Crystal record: InAgF2Cl2 (P4mm)

This crystal was modelled from LuCuF2Cl2 (P4mm; itself made from CaFCl by substitution) by replacing Lu by In, then replacing Cu by Ag.

Structure relaxed by PBE+D3(BJ) in a DFT program.

Computing times, on virtual CPUs of a shared Intel Xeon (Granite Rapids) server
Method | k-points | One run
PBE+D3(BJ) | 9×9×4 | 57 s on 1 CPU
HSEsol | 5×5×3 | 94 s on 2 CPUs
One run is the wall time to compute the 6-atom cell from scratch, at fixed geometry with those k-points, plus any analysis of its bands, orbitals and charges, which differs between methods.

A machine-learned potential finds that this structure, once disturbed, distorts and gains at least 143 meV per atom. The density of states is a broadened average over interpolated bands, and can be 20% or more from the value at the Fermi level itself.

data_InAgF2Cl2
_symmetry_space_group_name_H-M 'P4mm'
_symmetry_Int_Tables_number 99
_cell_length_a 3.7
_cell_length_b 3.7
_cell_length_c 7.956
_cell_angle_alpha 90
_cell_angle_beta 90
_cell_angle_gamma 90
loop_
_atom_site_label
_atom_site_fract_x
_atom_site_fract_y
_atom_site_fract_z
F1 0 0.5 0.0377
Cl1 0.5 0.5 0.6902
Cl2 0 0 0.3464
Ag1 0 0 0.7222
In1 0.5 0.5 0.1657

Property | PBE+D3(BJ)
Formation energy (eV/atom) | −1.353
Volume per atom (Å³) | 18.16
Density of states at E_F (states/eV per atom) | 0.19

It has no band gap in PBE+D3(BJ), and the states at the Fermi level are mainly Cl p, Ag d and In s.